Relaxed structures: SiGe

Shear strain was applied to SiGe between [100] and [001]. The strain is the decrease of the right angle between them, in hundredths of a radian. Indices refer to the conventional cell of the ordered crystal (Amm2). On the cubic axes of the simpler crystal in which Si and Ge aren't told apart, [001] is of the type <100> and [100] is of the type <110>. Only the atoms relaxed in the strained cells.

SiGe (Amm2), relaxed in HSE06 (our DFT code):
{"group": "Amm2", "cell": {"a": 3.931, "b": 7.855, "c": 11.096}, "sites": [["Ge", "2a", 0, 0, 0.878], ["Ge", "2b", 0.5, 0, 0.7499], ["Ge", "4e", 0.5, 0.2469, 0.1235], ["Si", "2a", 0, 0, 0.3749], ["Si", "2b", 0.5, 0, 0.2527], ["Si", "4d", 0, 0.2471, 0.4987]]}

SiGe (Amm2), relaxed in revTPSS (VASP):
{"group": "Amm2", "cell": {"a": 3.913, "b": 7.816, "c": 11.029}, "sites": [["Ge", "2a", 0, 0, 0.8792], ["Ge", "2b", 0.5, 0, 0.7508], ["Ge", "4e", 0.5, 0.2475, 0.1233], ["Si", "2a", 0, 0, 0.374], ["Si", "2b", 0.5, 0, 0.2519], ["Si", "4d", 0, 0.2462, 0.4987]]}

SiGe (Amm2), +1.5% shear strain between [100] and [001], relaxed in HSE06 (our DFT code):
{"group": "Cm", "cell": {"a": 11.096, "b": 7.855, "c": 3.931, "beta": 90.86}, "sites": [["Ge", "2a", 0.122, 0, 0.9991], ["Ge", "2a", 0.2501, 0, 0.5021], ["Ge", "4b", 0.3765, 0.2531, 0.4983], ["Si", "2a", 0.1251, 0.5, 0.999], ["Si", "2a", 0.2473, 0.5, 0.5013], ["Si", "4b", 0.0013, 0.2529, 0.001]]}

SiGe (Amm2), +1.5% shear strain between [100] and [001], relaxed in PBEsol (our DFT code):
{"group": "Cm", "cell": {"a": 11.068, "b": 7.841, "c": 3.925, "beta": 90.86}, "sites": [["Ge", "2a", 0.1219, 0, 0.9993], ["Ge", "2a", 0.2501, 0, 0.5024], ["Ge", "4b", 0.3765, 0.2532, 0.4981], ["Si", "2a", 0.1251, 0.5, 0.999], ["Si", "2a", 0.2473, 0.5, 0.5014], ["Si", "4b", 0.0013, 0.2529, 0.0009]]}

SiGe (Amm2), +1.5% shear strain between [100] and [001], relaxed in r2SCAN (our DFT code):
{"group": "Cm", "cell": {"a": 11.086, "b": 7.848, "c": 3.928, "beta": 90.86}, "sites": [["Ge", "2a", 0.122, 0, 0.9992], ["Ge", "2a", 0.2501, 0, 0.5021], ["Ge", "4b", 0.3765, 0.253, 0.4983], ["Si", "2a", 0.1251, 0.5, 0.999], ["Si", "2a", 0.2474, 0.5, 0.5013], ["Si", "4b", 0.0012, 0.2527, 0.0009]]}

SiGe (Amm2), +1.5% shear strain between [100] and [001], relaxed in revTPSS (VASP):
{"group": "Cm", "cell": {"a": 11.03, "b": 7.816, "c": 3.913, "beta": 90.86}, "sites": [["Ge", "2a", 0.1213, 0, 0.0001], ["Ge", "2a", 0.2497, 0, 0.5034], ["Ge", "4b", 0.3766, 0.2529, 0.4976], ["Si", "2a", 0.1256, 0.5, 0.9989], ["Si", "2a", 0.2476, 0.5, 0.5014], ["Si", "4b", 0.0013, 0.2534, 0.0005]]}

SiGe (Amm2), +3% shear strain between [100] and [001], relaxed in HSE06 (our DFT code):
{"group": "Cm", "cell": {"a": 11.097, "b": 7.855, "c": 3.931, "beta": 91.72}, "sites": [["Ge", "2a", 0.122, 0, 0.9982], ["Ge", "2a", 0.2502, 0, 0.5042], ["Ge", "4b", 0.3764, 0.2531, 0.4966], ["Si", "2a", 0.1251, 0.5, 0.998], ["Si", "2a", 0.2473, 0.5, 0.5026], ["Si", "4b", 0.0013, 0.2529, 0.0019]]}

SiGe (Amm2), +3% shear strain between [100] and [001], relaxed in PBEsol (our DFT code):
{"group": "Cm", "cell": {"a": 11.069, "b": 7.841, "c": 3.926, "beta": 91.72}, "sites": [["Ge", "2a", 0.1219, 0, 0.9986], ["Ge", "2a", 0.2502, 0, 0.5049], ["Ge", "4b", 0.3765, 0.2532, 0.4961], ["Si", "2a", 0.1251, 0.5, 0.998], ["Si", "2a", 0.2473, 0.5, 0.5028], ["Si", "4b", 0.0013, 0.2529, 0.0017]]}

SiGe (Amm2), +3% shear strain between [100] and [001], relaxed in r2SCAN (our DFT code):
{"group": "Cm", "cell": {"a": 11.086, "b": 7.848, "c": 3.928, "beta": 91.72}, "sites": [["Ge", "2a", 0.122, 0, 0.9983], ["Ge", "2a", 0.2502, 0, 0.5042], ["Ge", "4b", 0.3764, 0.253, 0.4966], ["Si", "2a", 0.125, 0.5, 0.998], ["Si", "2a", 0.2475, 0.5, 0.5025], ["Si", "4b", 0.0012, 0.2527, 0.0018]]}

SiGe (Amm2), +3% shear strain between [100] and [001], relaxed in revTPSS (VASP):
{"group": "Cm", "cell": {"a": 11.031, "b": 7.816, "c": 3.913, "beta": 91.72}, "sites": [["Ge", "2a", 0.1206, 0, 0.0023], ["Ge", "2a", 0.2492, 0, 0.5089], ["Ge", "4b", 0.3766, 0.2523, 0.4943], ["Si", "2a", 0.1261, 0.5, 0.9972], ["Si", "2a", 0.2482, 0.5, 0.5023], ["Si", "4b", 0.0013, 0.2539, 0.0003]]}

SiGe (Amm2), +4.5% shear strain between [100] and [001], relaxed in HSE06 (our DFT code):
{"group": "Cm", "cell": {"a": 11.099, "b": 7.855, "c": 3.932, "beta": 92.58}, "sites": [["Ge", "2a", 0.1219, 0, 0.9972], ["Ge", "2a", 0.2502, 0, 0.5063], ["Ge", "4b", 0.3764, 0.2531, 0.4949], ["Si", "2a", 0.125, 0.5, 0.997], ["Si", "2a", 0.2474, 0.5, 0.5038], ["Si", "4b", 0.0013, 0.2529, 0.0029]]}

SiGe (Amm2), +4.5% shear strain between [100] and [001], relaxed in PBEsol (our DFT code):
{"group": "Cm", "cell": {"a": 11.071, "b": 7.841, "c": 3.926, "beta": 92.58}, "sites": [["Ge", "2a", 0.1218, 0, 0.998], ["Ge", "2a", 0.2503, 0, 0.5074], ["Ge", "4b", 0.3764, 0.2532, 0.4941], ["Si", "2a", 0.125, 0.5, 0.9969], ["Si", "2a", 0.2473, 0.5, 0.5042], ["Si", "4b", 0.0013, 0.2529, 0.0026]]}

SiGe (Amm2), +4.5% shear strain between [100] and [001], relaxed in r2SCAN (our DFT code):
{"group": "Cm", "cell": {"a": 11.088, "b": 7.848, "c": 3.929, "beta": 92.58}, "sites": [["Ge", "2a", 0.122, 0, 0.9975], ["Ge", "2a", 0.2502, 0, 0.5063], ["Ge", "4b", 0.3764, 0.253, 0.4949], ["Si", "2a", 0.125, 0.5, 0.9971], ["Si", "2a", 0.2475, 0.5, 0.5038], ["Si", "4b", 0.0013, 0.2527, 0.0028]]}

SiGe (Amm2), +4.5% shear strain between [100] and [001], relaxed in revTPSS (VASP):
{"group": "Cm", "cell": {"a": 11.032, "b": 7.816, "c": 3.914, "beta": 92.58}, "sites": [["Ge", "2a", 0.121, 0, 0.9992], ["Ge", "2a", 0.2496, 0, 0.5091], ["Ge", "4b", 0.3765, 0.2526, 0.4932], ["Si", "2a", 0.1257, 0.5, 0.997], ["Si", "2a", 0.2479, 0.5, 0.5046], ["Si", "4b", 0.0014, 0.2536, 0.0019]]}
